SbPAs2I2 (P-6m2)

SbPAs2I2 was modelled from SbVAs2Br2 (P-6m2; itself made from WSe2 by substitution) by replacing Br by I, then replacing V by P.

Method
Structure relaxed by PBE+D3(BJ) in the program GPAW.

Computing times, on virtual CPUs of a shared server
Method | k-points | One run
PBE+D3(BJ) (GPAW) | 11×11×3 | 2.1 min on 2 CPUs
One run is the wall time to compute the 6-atom cell from scratch, at fixed geometry with those k-points, plus any analysis of its bands, orbitals and charges, which differs between methods.

A machine-learned potential finds that this structure, once disturbed, distorts and gains at least 227 meV per atom. The density of states is a broadened average over interpolated bands, and can be 20% or more from the value at the Fermi level itself. The formation energy's elemental references include the I2 molecule and orthorhombic P.

Properties
Method | Formation energy (eV/atom) | Volume per atom (Å³) | Density of states at E_F (states/eV per atom)
PBE+D3(BJ) | 0.137 | 24.62 | 0.55

It has no band gap in PBE+D3(BJ), and the states at the Fermi level are mainly As p and Sb p.

Stability
In PBE+D3(BJ) it is unstable against its elements.

Structure
data_SbPAs2I2
_symmetry_space_group_name_H-M 'P-6m2'
_symmetry_Int_Tables_number 187
_cell_length_a 3.636
_cell_length_b 3.636
_cell_length_c 12.898
_cell_angle_alpha 90
_cell_angle_beta 90
_cell_angle_gamma 120
loop_
_atom_site_label
_atom_site_fract_x
_atom_site_fract_y
_atom_site_fract_z
P1 0.6667 0.3333 0.5
As1 0.3333 0.6667 0.3813
I1 0.6667 0.3333 0.1956
Sb1 0.3333 0.6667 0